Relaxed structures: Sn5Ge2Si9

One point defect at a time was put into Sn5Ge2Si9: Si vacancy (site 6 of 9); Si-on-Ge antisite (next to 1 Ge, 1 Si and 2 Sn); Sn vacancy (site 5 of 5). The perfect cell has 32 atoms. Its lattice was held, and the atoms relaxed.

Sn5Ge2Si9 (P1), relaxed in r2SCAN:
32
Lattice="0.0023 8.1307 -0.0011 -1.7988 -4.0669 6.9255 13.9535 -2.0287 -0.0106" pbc="T T T"
Si 9.908 0.004 0.039
Si 9.909 4.069 0.038
Si 6.474 2.035 0.353
Si 6.475 6.1 0.352
Si 0.212 2.032 1.093
Si 0.213 6.097 1.093
Sn 10.462 -2.029 1.519
Sn 10.463 2.037 1.518
Ge 2.523 2.032 1.679
Ge 2.524 6.097 1.678
Sn 13.133 -2.029 2.257
Sn 13.134 2.036 2.257
Sn 6.817 -2.031 2.903
Sn 6.818 2.034 2.903
Sn 2.807 -0.001 3.251
Sn 2.808 4.065 3.251
Si 9.229 -2.031 3.808
Si 9.231 2.035 3.808
Sn 5.425 0.002 4.033
Sn 5.427 4.067 4.033
Si -0.854 -0.001 4.916
Si -0.852 4.064 4.916
Si 9.624 -4.063 5.073
Si 9.626 0.002 5.073
Si 1.505 0 5.487
Si 1.506 4.065 5.487
Si 11.988 -4.063 5.687
Si 11.989 0.003 5.686
Si 5.751 -4.065 6.536
Si 5.752 0.001 6.535
Ge 2.243 -2.033 6.679
Ge 2.244 2.032 6.678

A neutral Si vacancy (site 6 of 9) in Sn5Ge2Si9 (P1), 32-atom cell, relaxed in r2SCAN:
31
Lattice="0.0023 8.1307 -0.0011 -1.7988 -4.0669 6.9255 13.9535 -2.0287 -0.0106" pbc="T T T"
Si 9.932 0.09 0.06
Si 6.506 5.986 0.428
Si 6.363 1.849 0.49
Si 0.255 6.197 1.014
Si 0.114 2.115 1.081
Sn 10.155 2.587 1.149
Sn 10.405 -2.204 1.332
Ge 2.433 2.014 1.725
Ge 2.539 6.105 1.707
Sn 12.938 2.196 2.093
Sn 13.052 -1.986 2.205
Sn 6.879 -2.009 2.977
Sn 6.835 1.877 3.041
Sn 2.886 -0.014 3.333
Sn 2.846 4.054 3.268
Si 9.321 2.086 3.701
Si 9.334 -1.98 3.758
Sn 5.459 4.034 4.076
Sn 5.468 -0.097 4.382
Si -0.835 4.116 4.792
Si -0.803 -0.006 4.865
Si 9.795 0.061 4.94
Si 9.611 -4.024 5.031
Si 1.517 -0.057 5.524
Si 1.496 4.039 5.466
Si 11.989 -4.047 5.648
Si 12.091 0.04 5.567
Si 5.755 -4.164 6.592
Ge 2.177 -2.106 6.736
Ge 2.252 1.989 6.698
Si 5.82 -0.247 6.904

A neutral Si vacancy (site 6 of 9) in Sn5Ge2Si9 (P1), 32-atom cell, relaxed in PBEsol:
31
Lattice="0.0011 8.0978 0.0002 -1.7924 -4.0491 6.9181 13.8814 -2.0225 -0.0179" pbc="T T T"
Si 9.917 0.085 0.041
Si 7.644 3.882 0.012
Si 6.361 1.895 0.441
Si 6.466 5.994 0.422
Sn 10.161 2.62 1.023
Si 0.235 6.133 1.047
Si 0.091 2.069 1.089
Sn 10.305 -2.247 1.26
Ge 2.414 2.006 1.706
Ge 2.526 6.088 1.709
Sn 12.86 2.14 2.14
Sn 12.944 -2.015 2.218
Sn 6.84 -1.978 2.985
Sn 6.863 1.87 2.991
Sn 2.867 0.004 3.338
Sn 2.819 4.037 3.274
Si 9.358 2.038 3.646
Si 9.309 -1.979 3.73
Sn 5.441 3.99 4.065
Sn 5.444 -0.048 4.396
Si -0.863 4.081 4.826
Si -0.835 -0.014 4.883
Si 9.543 -4.036 4.977
Si 9.662 0.037 5.017
Si 1.485 -0.042 5.521
Si 1.465 4.028 5.471
Si 11.893 -4.042 5.643
Si 11.981 0.021 5.595
Si 5.746 -4.121 6.589
Ge 2.177 -2.079 6.715
Ge 2.242 2.001 6.687

A neutral Si-on-Ge antisite (next to 1 Ge, 1 Si and 2 Sn) in Sn5Ge2Si9 (P1), 32-atom cell, relaxed in r2SCAN:
32
Lattice="0.0023 8.1307 -0.0011 -1.7988 -4.0669 6.9255 13.9535 -2.0287 -0.0106" pbc="T T T"
Si 9.9 0.004 0.036
Si 9.906 4.067 0.04
Si 6.462 2.035 0.359
Si 6.471 6.1 0.353
Si 0.251 2.032 1.094
Si 0.213 6.098 1.093
Sn 10.461 -2.026 1.517
Sn 10.466 2.033 1.518
Si 2.52 2.032 1.681
Ge 2.524 6.098 1.685
Sn 13.136 -2.022 2.251
Sn 13.141 2.03 2.251
Sn 6.814 -2.033 2.904
Sn 6.825 2.035 2.908
Sn 2.805 0.024 3.237
Sn 2.801 4.041 3.236
Si 9.229 -2.032 3.809
Si 9.237 2.035 3.81
Sn 5.423 0.004 4.031
Sn 5.42 4.065 4.028
Si -0.85 0.001 4.911
Si -0.85 4.062 4.911
Si 9.629 -4.063 5.078
Si 9.626 0.001 5.074
Si 1.508 0.001 5.487
Si 1.508 4.064 5.488
Si 11.999 -4.062 5.688
Si 11.991 0.002 5.686
Si 5.741 -4.063 6.533
Si 5.745 -0.001 6.535
Ge 2.219 -2.033 6.708
Ge 2.239 2.032 6.683

A neutral Si-on-Ge antisite (next to 1 Ge, 1 Si and 2 Sn) in Sn5Ge2Si9 (P1), 32-atom cell, relaxed in PBEsol:
32
Lattice="0.0011 8.0978 0.0002 -1.7924 -4.0491 6.9181 13.8814 -2.0225 -0.0179" pbc="T T T"
Si 9.858 0.004 0.03
Si 9.865 4.05 0.035
Si 6.444 6.073 0.345
Si 6.435 2.026 0.351
Si 0.251 2.024 1.082
Si 0.207 6.074 1.082
Sn 10.422 -2.018 1.511
Sn 10.428 2.024 1.512
Si 2.517 2.023 1.663
Ge 2.517 6.074 1.665
Sn 13.089 -2.014 2.262
Sn 13.094 2.019 2.262
Sn 6.791 -2.026 2.892
Sn 6.804 2.027 2.896
Sn 2.749 0.024 3.236
Sn 2.745 4.024 3.234
Si 9.201 -2.024 3.802
Si 9.211 2.027 3.804
Sn 5.367 0.005 4.026
Sn 5.361 4.047 4.026
Si -0.87 0.002 4.917
Si -0.871 4.046 4.917
Si 9.571 -4.046 5.064
Si 9.567 0.001 5.06
Si 1.482 0.001 5.493
Si 1.482 4.048 5.493
Si 11.923 -4.047 5.671
Si 11.913 0.001 5.67
Si 5.715 -4.046 6.526
Si 5.72 -0.001 6.527
Ge 2.217 -2.025 6.69
Ge 2.238 2.024 6.662

A neutral Sn vacancy (site 5 of 5) in Sn5Ge2Si9 (P1), 32-atom cell, relaxed in r2SCAN:
31
Lattice="0.0023 8.1307 -0.0011 -1.7988 -4.0669 6.9255 13.9535 -2.0287 -0.0106" pbc="T T T"
Si 6.422 1.993 0.017
Si 9.86 0.096 0.149
Si 9.836 4.121 0.122
Si 6.454 6.092 0.372
Si 0.189 2.084 1.128
Si 0.218 6.084 1.14
Sn 10.392 -1.967 1.6
Ge 2.534 2.007 1.607
Sn 10.21 2.123 1.702
Ge 2.573 5.994 1.728
Sn 13.101 -2.014 2.262
Sn 12.982 2.064 2.287
Sn 6.728 -2.16 2.977
Sn 2.897 -0.019 3.216
Sn 3.194 3.922 3.263
Si 9.167 -1.927 3.9
Sn 5.57 0.23 3.938
Sn 6.09 3.274 3.852
Si 8.89 2.236 3.972
Si -0.87 0.058 4.912
Si -0.824 4.088 4.921
Si 9.517 0.136 5.139
Si 9.608 -3.934 5.191
Si 1.504 0.032 5.412
Si 1.573 4.016 5.372
Si 12.003 -4.016 5.708
Si 11.953 0.063 5.709
Si 5.762 -4.13 6.409
Ge 2.217 -2.053 6.531
Si 5.708 0.01 6.519
Ge 2.231 2.026 6.673

A neutral Sn vacancy (site 5 of 5) in Sn5Ge2Si9 (P1), 32-atom cell, relaxed in PBEsol:
31
Lattice="0.0011 8.0978 0.0002 -1.7924 -4.0491 6.9181 13.8814 -2.0225 -0.0179" pbc="T T T"
Si 9.795 0.099 0.129
Si 9.767 4.117 0.11
Si 6.411 1.962 0.196
Si 6.45 6.053 0.325
Si 0.174 2.103 1.134
Si 0.211 6.071 1.137
Sn 10.325 -1.948 1.596
Ge 2.519 1.991 1.591
Sn 10.131 2.123 1.692
Ge 2.564 5.939 1.722
Sn 13.035 -1.996 2.27
Sn 12.892 2.075 2.297
Sn 6.684 -2.182 2.93
Sn 2.871 -0.03 3.215
Sn 3.198 3.889 3.285
Sn 6.105 3.194 3.786
Si 9.108 -1.913 3.898
Sn 5.561 0.233 3.878
Si 8.828 2.236 3.966
Si -0.875 0.069 4.92
Si -0.823 4.083 4.933
Si 9.45 0.148 5.129
Si 9.553 -3.91 5.182
Si 1.495 0.036 5.416
Si 1.568 4.012 5.381
Si 11.934 -3.992 5.699
Si 11.875 0.074 5.695
Si 5.716 -4.106 6.348
Ge 2.234 -2.035 6.537
Si 5.661 -0.023 6.463
Ge 2.235 2.022 6.662
